Crystal record: Cr2RhN (P-6m2)

The starting structure is a calculated one from the Alexandria database (agm005748632).

The geometry is from r2SCAN (our DFT code, 500 eV cutoff) under symmetry constraints. Single-point runs followed with the hybrid HSE06 (our DFT code). Values from PBEsol (our DFT code) and the machine-learned potential PET-OMat-S follow a separate relaxation.

Computing times, on virtual CPUs of a shared AMD EPYC server
Method | k-points | One run
r2SCAN (our DFT code) | 16×16×6 | 51 s on 1 CPU
r2SCAN (VASP) | 16×16×6 | not given
PBEsol (our DFT code) | 16×16×6 | 32 s on 1 CPU
r2SCAN+rVV10 (our DFT code) | 16×16×6 | 39 s on 1 CPU
HLE17 (VASP) | 16×16×6 | not given
HSE06 (our DFT code) | 15×15×6 | 75 s on 6 CPUs
HSE12s (our DFT code) | 15×15×6 | 97 s on 6 CPUs
HSE06 (VASP) | 9×9×3 | not given
PET-OMat-S | n/a | under 1 s on 1 CPU
PBEsol+DMFT (w2dynamics) | 14×14×6 | not given
One run is the wall time to compute the 4-atom cell from scratch, at fixed geometry with those k-points, plus any analysis of its bands, orbitals and charges, which differs between methods. DMFT's k-points and times are for primitive cells, which can have fewer atoms, and one run covers its bands and all the iterations of its loop.

The properties listed below are for a state with no moment on Cr. The Fermi velocity is from interpolated bands, which at times puts it 10 to 20% too low. HSE06 tends to make a metal's bands too wide and its moments too large, so a GGA is often nearer to measurement. The density of states is a broadened average over interpolated bands, and can be 20% or more from the value at the Fermi level itself.

The crystal is hexagonal (P-6m2). Its primitive cell in extended XYZ format, in Å:
4
Lattice="2.6643 0 0 -1.3322 2.3074 0 0 0 6.7257" pbc="T T T"
N 1.332 0.769 3.363
Cr 0 0 2.118
Cr 0 0 4.608
Rh 0 1.538 0

Property | r2SCAN | HSE06 | PBEsol | PET-OMat-S
Formation energy (eV/atom) | −0.221 | n/a | −0.425 | −0.382
Volume per atom (Å³) | 10.34 | n/a | 10.18 | 10.59
Bulk modulus (GPa) | n/a | n/a | 316 | 262
Density of states at E_F (states/eV per atom) | 0.80 | 0.57 | 0.82 | n/a
Shear modulus (GPa) | n/a | n/a | 180 | 147
Debye temperature from elasticity (K) | n/a | n/a | 682 | 622
Highest phonon at Γ (cm⁻¹) | n/a | n/a | 578 | 532
Mean Fermi velocity (10⁵ m/s) | 3.3 | 4.7 | 3.2 | n/a

It has no band gap in r2SCAN, and the states at the Fermi level are mainly Cr d and Rh d. It has none in HSE06 or HSE12s either. HLE17 in the program VASP disagrees on the density of states at E_F, giving 1.05 states/eV per atom. Dynamical mean-field theory (PBEsol+DMFT in w2dynamics; U = 5.7 eV and J = 0.7 eV on Cr d; U = 4.5 eV and J = 0.67 eV on Rh d; a static U of 6 eV on N p) describes the paramagnet at 600 K. Such results depend on U and J, and some true Mott insulators stay metals. The paramagnet is a Fermi liquid. It has a mass enhancement of 1.5 and no large unscreened d moment.

At 0 K, PBEsol finds no imaginary vibration at the zone centre.